Relaxed structures: AgIn2

In AgIn2, one Ag atom in 8 was replaced by Al, Co or Ga. All runs used one cell of 24 atoms, in which the atoms and the lattice relaxed.

AgIn2 (I4/mcm), relaxed in HISS (our DFT code) (doubtful: the k-mesh, or the interpolation on it, may be too coarse):
{"group": "I4/mcm", "cell": {"a": 6.832, "c": 5.803}, "sites": [["Ag", "4a", 0, 0, 0.25], ["In", "8h", 0.1568, 0.3432, 0.5]]}

Al substituting for Ag in AgIn2 (I4/mcm), 1 in 8, relaxed in r2SCAN (our DFT code) (doubtful: the k-mesh, or the interpolation on it, may be too coarse):
{"group": "I422", "cell": {"a": 9.736, "c": 11.376}, "sites": [["Ag", "2b", 0, 0, 0.5], ["Ag", "4c", 0, 0.5, 0], ["Ag", "4d", 0, 0.5, 0.25], ["Ag", "4e", 0, 0, 0.243], ["Al", "2a", 0, 0, 0], ["In", "16k", 0.0936, 0.2485, 0.3731], ["In", "16k", 0.0962, 0.2525, 0.8762]]}

Al substituting for Ag in AgIn2 (I4/mcm), 1 in 8, relaxed in PBEsol (our DFT code) (doubtful: the k-mesh, or the interpolation on it, may be too coarse):
{"group": "I422", "cell": {"a": 9.652, "c": 11.26}, "sites": [["Ag", "2b", 0, 0, 0.5], ["Ag", "4c", 0, 0.5, 0], ["Ag", "4d", 0, 0.5, 0.25], ["Ag", "4e", 0, 0, 0.2431], ["Al", "2a", 0, 0, 0], ["In", "16k", 0.0933, 0.2487, 0.3734], ["In", "16k", 0.0965, 0.2529, 0.8756]]}

Al substituting for Ag in AgIn2 (I4/mcm), 1 in 8, relaxed in SG4 (VASP) (doubtful: the k-mesh, or the interpolation on it, may be too coarse):
{"group": "I422", "cell": {"a": 9.646, "c": 11.237}, "sites": [["Ag", "2b", 0, 0, 0.5], ["Ag", "4c", 0, 0.5, 0], ["Ag", "4d", 0, 0.5, 0.25], ["Ag", "4e", 0, 0, 0.2435], ["Al", "2a", 0, 0, 0], ["In", "16k", 0.0932, 0.2488, 0.3735], ["In", "16k", 0.0963, 0.2527, 0.8755]]}

Al substituting for Ag in AgIn2 (I4/mcm), 1 in 8, relaxed in r2SCAN+rVV10 (our DFT code) (doubtful: the k-mesh, or the interpolation on it, may be too coarse):
{"group": "I422", "cell": {"a": 9.668, "c": 11.302}, "sites": [["Ag", "2b", 0, 0, 0.5], ["Ag", "4c", 0, 0.5, 0], ["Ag", "4d", 0, 0.5, 0.25], ["Ag", "4e", 0, 0, 0.2436], ["Al", "2a", 0, 0, 0], ["In", "16k", 0.0933, 0.2487, 0.3733], ["In", "16k", 0.0966, 0.2524, 0.8759]]}

Al substituting for Ag in AgIn2 (I4/mcm), 1 in 8, relaxed in HSE06 (our DFT code) (doubtful: the k-mesh, or the interpolation on it, may be too coarse):
{"group": "I422", "cell": {"a": 9.787, "c": 11.425}, "sites": [["Ag", "2b", 0, 0, 0.5], ["Ag", "4c", 0, 0.5, 0], ["Ag", "4d", 0, 0.5, 0.25], ["Ag", "4e", 0, 0, 0.2435], ["Al", "2a", 0, 0, 0], ["In", "16k", 0.0942, 0.2487, 0.3734], ["In", "16k", 0.0959, 0.2523, 0.8761]]}

Al substituting for Ag in AgIn2 (I4/mcm), 1 in 8, relaxed in HISS (our DFT code) (doubtful: the k-mesh, or the interpolation on it, may be too coarse):
{"group": "I422", "cell": {"a": 9.745, "c": 11.396}, "sites": [["Ag", "2b", 0, 0, 0.5], ["Ag", "4c", 0, 0.5, 0], ["Ag", "4d", 0, 0.5, 0.25], ["Ag", "4e", 0, 0, 0.2439], ["Al", "2a", 0, 0, 0], ["In", "16k", 0.0946, 0.2487, 0.3734], ["In", "16k", 0.096, 0.2521, 0.8761]]}

Co substituting for Ag in AgIn2 (I4/mcm), 1 in 8, relaxed in r2SCAN (our DFT code) (doubtful: the k-mesh, or the interpolation on it, may be too coarse):
{"group": "I422", "cell": {"a": 9.63, "c": 11.307}, "sites": [["Ag", "2b", 0, 0, 0.5], ["Ag", "4c", 0, 0.5, 0], ["Ag", "4d", 0, 0.5, 0.25], ["Ag", "4e", 0, 0, 0.2521], ["Co", "2a", 0, 0, 0], ["In", "16k", 0.087, 0.2366, 0.8841], ["In", "16k", 0.0994, 0.2505, 0.3726]]}

Co substituting for Ag in AgIn2 (I4/mcm), 1 in 8, relaxed in PBEsol (our DFT code) (doubtful: the k-mesh, or the interpolation on it, may be too coarse):
{"group": "I422", "cell": {"a": 9.55, "c": 11.174}, "sites": [["Ag", "2b", 0, 0, 0.5], ["Ag", "4c", 0, 0.5, 0], ["Ag", "4d", 0, 0.5, 0.25], ["Ag", "4e", 0, 0, 0.2505], ["Co", "2a", 0, 0, 0], ["In", "16k", 0.0881, 0.2384, 0.8832], ["In", "16k", 0.0979, 0.2502, 0.3728]]}

Co substituting for Ag in AgIn2 (I4/mcm), 1 in 8, relaxed in SG4 (VASP) (doubtful: the k-mesh, or the interpolation on it, may be too coarse):
{"group": "I422", "cell": {"a": 9.562, "c": 11.102}, "sites": [["Ag", "2b", 0, 0, 0.5], ["Ag", "4c", 0, 0.5, 0], ["Ag", "4d", 0, 0.5, 0.25], ["Ag", "4e", 0, 0, 0.2506], ["Co", "2a", 0, 0, 0], ["In", "16k", 0.0882, 0.2386, 0.8828], ["In", "16k", 0.0976, 0.2503, 0.3732]]}

Co substituting for Ag in AgIn2 (I4/mcm), 1 in 8, relaxed in r2SCAN+rVV10 (our DFT code) (doubtful: the k-mesh, or the interpolation on it, may be too coarse):
{"group": "I422", "cell": {"a": 9.592, "c": 11.158}, "sites": [["Ag", "2b", 0, 0, 0.5], ["Ag", "4c", 0, 0.5, 0], ["Ag", "4d", 0, 0.5, 0.25], ["Ag", "4e", 0, 0, 0.2515], ["Co", "2a", 0, 0, 0], ["In", "16k", 0.0876, 0.2374, 0.8837], ["In", "16k", 0.0994, 0.2504, 0.3727]]}

Co substituting for Ag in AgIn2 (I4/mcm), 1 in 8, relaxed in HSE06 (our DFT code) (doubtful: the k-mesh, or the interpolation on it, may be too coarse):
{"group": "I422", "cell": {"a": 9.671, "c": 11.34}, "sites": [["Ag", "2b", 0, 0, 0.5], ["Ag", "4c", 0, 0.5, 0], ["Ag", "4d", 0, 0.5, 0.25], ["Ag", "4e", 0, 0, 0.2527], ["Co", "2a", 0, 0, 0], ["In", "16k", 0.0856, 0.2355, 0.8843], ["In", "16k", 0.1004, 0.2505, 0.373]]}

Co substituting for Ag in AgIn2 (I4/mcm), 1 in 8, relaxed in HISS (our DFT code) (doubtful: the k-mesh, or the interpolation on it, may be too coarse):
{"group": "I422", "cell": {"a": 9.64, "c": 11.285}, "sites": [["Ag", "2b", 0, 0, 0.5], ["Ag", "4c", 0, 0.5, 0], ["Ag", "4d", 0, 0.5, 0.25], ["Ag", "4e", 0, 0, 0.2533], ["Co", "2a", 0, 0, 0], ["In", "16k", 0.0846, 0.2347, 0.8847], ["In", "16k", 0.1017, 0.2505, 0.373]]}

Ga substituting for Ag in AgIn2 (I4/mcm), 1 in 8, relaxed in r2SCAN (our DFT code) (doubtful: the k-mesh, or the interpolation on it, may be too coarse):
{"group": "I422", "cell": {"a": 9.738, "c": 11.404}, "sites": [["Ag", "2b", 0, 0, 0.5], ["Ag", "4c", 0, 0.5, 0], ["Ag", "4d", 0, 0.5, 0.25], ["Ag", "4e", 0, 0, 0.2471], ["Ga", "2a", 0, 0, 0], ["In", "16k", 0.0938, 0.2495, 0.3741], ["In", "16k", 0.096, 0.252, 0.8751]]}

Ga substituting for Ag in AgIn2 (I4/mcm), 1 in 8, relaxed in PBEsol (our DFT code) (doubtful: the k-mesh, or the interpolation on it, may be too coarse):
{"group": "I422", "cell": {"a": 9.655, "c": 11.28}, "sites": [["Ag", "2b", 0, 0, 0.5], ["Ag", "4c", 0, 0.5, 0], ["Ag", "4d", 0, 0.5, 0.25], ["Ag", "4e", 0, 0, 0.2465], ["Ga", "2a", 0, 0, 0], ["In", "16k", 0.0934, 0.2495, 0.3741], ["In", "16k", 0.0962, 0.2523, 0.8748]]}

Ga substituting for Ag in AgIn2 (I4/mcm), 1 in 8, relaxed in SG4 (VASP) (doubtful: the k-mesh, or the interpolation on it, may be too coarse):
{"group": "I422", "cell": {"a": 9.646, "c": 11.257}, "sites": [["Ag", "2b", 0, 0, 0.5], ["Ag", "4c", 0, 0.5, 0], ["Ag", "4d", 0, 0.5, 0.25], ["Ag", "4e", 0, 0, 0.2465], ["Ga", "2a", 0, 0, 0], ["In", "16k", 0.0933, 0.2495, 0.3741], ["In", "16k", 0.0962, 0.2522, 0.875]]}

Ga substituting for Ag in AgIn2 (I4/mcm), 1 in 8, relaxed in r2SCAN+rVV10 (our DFT code) (doubtful: the k-mesh, or the interpolation on it, may be too coarse):
{"group": "I422", "cell": {"a": 9.673, "c": 11.316}, "sites": [["Ag", "2b", 0, 0, 0.5], ["Ag", "4c", 0, 0.5, 0], ["Ag", "4d", 0, 0.5, 0.25], ["Ag", "4e", 0, 0, 0.2466], ["Ga", "2a", 0, 0, 0], ["In", "16k", 0.0939, 0.2493, 0.3741], ["In", "16k", 0.0962, 0.2521, 0.8751]]}

Ga substituting for Ag in AgIn2 (I4/mcm), 1 in 8, relaxed in HSE06 (our DFT code) (doubtful: the k-mesh, or the interpolation on it, may be too coarse):
{"group": "I422", "cell": {"a": 9.789, "c": 11.459}, "sites": [["Ag", "2b", 0, 0, 0.5], ["Ag", "4c", 0, 0.5, 0], ["Ag", "4d", 0, 0.5, 0.25], ["Ag", "4e", 0, 0, 0.2475], ["Ga", "2a", 0, 0, 0], ["In", "16k", 0.094, 0.2497, 0.3742], ["In", "16k", 0.0961, 0.2518, 0.8751]]}

Ga substituting for Ag in AgIn2 (I4/mcm), 1 in 8, relaxed in HISS (our DFT code) (doubtful: the k-mesh, or the interpolation on it, may be too coarse):
{"group": "I422", "cell": {"a": 9.747, "c": 11.419}, "sites": [["Ag", "2b", 0, 0, 0.5], ["Ag", "4c", 0, 0.5, 0], ["Ag", "4d", 0, 0.5, 0.25], ["Ag", "4e", 0, 0, 0.2472], ["Ga", "2a", 0, 0, 0], ["In", "16k", 0.0945, 0.2496, 0.3742], ["In", "16k", 0.096, 0.2517, 0.8753]]}
